Relaxed structures: Zr4TiZn

In Zr4TiZn, every Zn atom was replaced by Ga or In. Each began in the structure of Zr4TiZn, and the atoms and the lattice relaxed within its symmetry.

Zr4TiZn (P4/mmm), relaxed in LDA (GPAW):
{"group": "P4/mmm", "cell": {"a": 3.027, "c": 12.536}, "sites": [["Ti", "1a", 0, 0, 0], ["Zn", "1d", 0.5, 0.5, 0.5], ["Zr", "2g", 0, 0, 0.348], ["Zr", "2h", 0.5, 0.5, 0.1628]]}

Zr4TiZn (P4/mmm), relaxed in OFR2 (VASP):
{"group": "P4/mmm", "cell": {"a": 3.112, "c": 12.559}, "sites": [["Ti", "1a", 0, 0, 0], ["Zn", "1d", 0.5, 0.5, 0.5], ["Zr", "2g", 0, 0, 0.3487], ["Zr", "2h", 0.5, 0.5, 0.1642]]}

Zr4TiZn (P4/mmm), relaxed in HSE06 (our DFT code):
{"group": "P4/mmm", "cell": {"a": 3.181, "c": 12.41}, "sites": [["Ti", "1a", 0, 0, 0], ["Zn", "1d", 0.5, 0.5, 0.5], ["Zr", "2g", 0, 0, 0.3475], ["Zr", "2h", 0.5, 0.5, 0.1663]]}

Zr4TiGa (P4/mmm), relaxed in HSE06 (our DFT code):
{"group": "P4/mmm", "cell": {"a": 3.142, "c": 12.697}, "sites": [["Ga", "1d", 0.5, 0.5, 0.5], ["Ti", "1a", 0, 0, 0], ["Zr", "2g", 0, 0, 0.3484], ["Zr", "2h", 0.5, 0.5, 0.1636]]}

Zr4TiIn (P4/mmm), relaxed in PBEsol (our DFT code):
{"group": "P4/mmm", "cell": {"a": 3.085, "c": 13.315}, "sites": [["In", "1d", 0.5, 0.5, 0.5], ["Ti", "1a", 0, 0, 0], ["Zr", "2g", 0, 0, 0.3281], ["Zr", "2h", 0.5, 0.5, 0.1536]]}

Zr4TiIn (P4/mmm), relaxed in LDA (GPAW):
{"group": "P4/mmm", "cell": {"a": 3.046, "c": 13.159}, "sites": [["In", "1d", 0.5, 0.5, 0.5], ["Ti", "1a", 0, 0, 0], ["Zr", "2g", 0, 0, 0.3286], ["Zr", "2h", 0.5, 0.5, 0.1535]]}

Zr4TiIn (P4/mmm), relaxed in OFR2 (VASP):
{"group": "P4/mmm", "cell": {"a": 3.113, "c": 13.317}, "sites": [["In", "1d", 0.5, 0.5, 0.5], ["Ti", "1a", 0, 0, 0], ["Zr", "2g", 0, 0, 0.3294], ["Zr", "2h", 0.5, 0.5, 0.1544]]}

Zr4TiIn (P4/mmm), relaxed in r2SCAN+SOC (our DFT code):
{"group": "P4/mmm", "cell": {"a": 3.14, "c": 13.391}, "sites": [["In", "1d", 0.5, 0.5, 0.5], ["Ti", "1a", 0, 0, 0], ["Zr", "2g", 0, 0, 0.3294], ["Zr", "2h", 0.5, 0.5, 0.1542]]}

Zr4TiIn (P4/mmm), relaxed in HSE06 (our DFT code):
{"group": "P4/mmm", "cell": {"a": 3.13, "c": 13.509}, "sites": [["In", "1d", 0.5, 0.5, 0.5], ["Ti", "1a", 0, 0, 0], ["Zr", "2g", 0, 0, 0.327], ["Zr", "2h", 0.5, 0.5, 0.1539]]}
